Relaxed structures: Cs2Bi2O5

In Cs2Bi2O5, a fraction x of the Cs atoms was replaced by K. Every composition used one cell of 9 atoms with 2 of these sites, and the atoms and the lattice relaxed.

Cs2Bi2O5 (P1), relaxed in WC (SIESTA):
9
Lattice="-5.9891 0.044 -0.0004 -3.0759 0.5789 5.9869 -2.5831 6.161 2.0421" pbc="T T T"
O -5.609 4.25 1.989
Cs -2.938 2.031 2.346
Bi -5.778 4.16 4.361
O -4.025 5.668 4.603
O -7.667 2.999 5.07
O -6.981 5.742 5.295
O -4.537 3.219 5.925
Bi -8.774 4.602 5.908
Cs -5.784 6.673 7.967

CsKBi2O5 (P1), relaxed in WC (SIESTA):
9
Lattice="-5.9611 0.2735 0.0471 -3.1273 0.8187 6.0234 -2.8343 6.1391 2.2065" pbc="T T T"
O -5.774 4.343 2.124
Cs -2.964 2.245 2.431
Bi -5.954 4.402 4.502
O -4.07 5.762 4.638
O -7.847 3.263 5.268
O -7.009 5.952 5.675
K -3.654 0.925 5.911
O -4.728 3.333 5.95
Bi -8.906 4.908 6.079

K2Bi2O5 (P1), relaxed in r2SCAN (our DFT code):
9
Lattice="-5.8326 -0.0177 -0.0881 -2.903 0.1212 5.4146 -2.424 5.549 1.4289" pbc="T T T"
O -5.538 4.633 1.455
K -2.924 1.229 1.568
Bi -5.469 3.232 3.617
O -3.688 4.676 3.607
O -6.603 4.847 4.358
O -7.314 2.231 4.696
Bi -8.415 3.907 5.065
O -4.353 2.788 5.435
K -5.406 5.589 6.751

K2Bi2O5 (P1), relaxed in WC (SIESTA):
9
Lattice="-5.9444 -0.0364 -0.0929 -2.9526 0.1497 5.3815 -2.4518 5.5932 1.456" pbc="T T T"
K -2.97 1.227 1.533
O -5.749 4.662 1.523
Bi -5.56 3.278 3.599
O -3.752 4.744 3.564
O -6.708 4.946 4.403
O -7.396 2.241 4.7
Bi -8.559 3.94 5.056
O -4.367 2.739 5.419
K -5.459 5.699 6.723
